Monoclinic K2Y2Se3S from first principles

K2Y2Se3S was modelled from KBiS2 (P-3m1) by replacing Bi by Y, then replacing 75% of the S by Se in an ordered pattern.

Method
We optimised the atoms and lattice with plane-wave r2SCAN, keeping the symmetry. We then ran the hybrid HSE06 on the result. For comparison we relaxed it with PBEsol and the machine-learned potential PET-OMat-S.

Computing times, on virtual CPUs of a shared AMD EPYC server
Method | k-points | One run
r2SCAN | 6×6×6 | 2.1 min on 1 CPU
PBEsol | 6×6×6 | 79 s on 1 CPU
HSE06 | 4×4×4 | 85 s on 2 CPUs
HISS | 4×4×4 | 88 s on 2 CPUs
PET-OMat-S | n/a | 1.1 s on 1 CPU
One run is the wall time to compute the 8-atom cell from scratch, at fixed geometry with those k-points, plus any analysis of its bands, orbitals and charges, which differs between methods.

The formation energy's elemental references include the S8 molecule.

Structure
The crystal is monoclinic (Cm). Its primitive cell in fractional coordinates:
a, b, c = 4.126, 7.145, 8.809 Å; α, β, γ = 113.96°, 103.54°, 90°
Se 0.8507 0.1836 0.7015
Se 0.3534 0.6873 0.7068
Se 0.1451 0.8109 0.2901
S 0.6533 0.3205 0.3067
K 0.0024 0.0095 0.0048
K 0.4994 0.4928 0.9989
Y 0.7484 0.7439 0.4969
Y 0.2472 0.2515 0.4944

Properties
Property | Method and value
Band gap (eV) | r2SCAN gives 2.46, HSE06 gives 2.95, PBEsol gives 1.89
Formation energy (eV/atom) | r2SCAN gives −2.057, PBEsol gives −1.776, PET-OMat-S gives −1.770
Volume per atom (Å³) | r2SCAN gives 28.67, PBEsol gives 27.75, PET-OMat-S gives 29.11
Mean static permittivity | r2SCAN gives 11.4, PBEsol gives 12.7
Bulk modulus (GPa) | PBEsol gives 40, PET-OMat-S gives 36
Harmonic-mean hole mass (m_e) | r2SCAN gives 0.51, PBEsol gives 0.45

In r2SCAN the gap is indirect; the valence edge is mainly Se p; the conduction edge is mainly Y d.

Stability
At 0 K, r2SCAN finds no imaginary vibration at the zone centre. Its r2SCAN energy of mixing from KYS2 and KYSe2 in the P-3m1 structure is +4 meV/atom.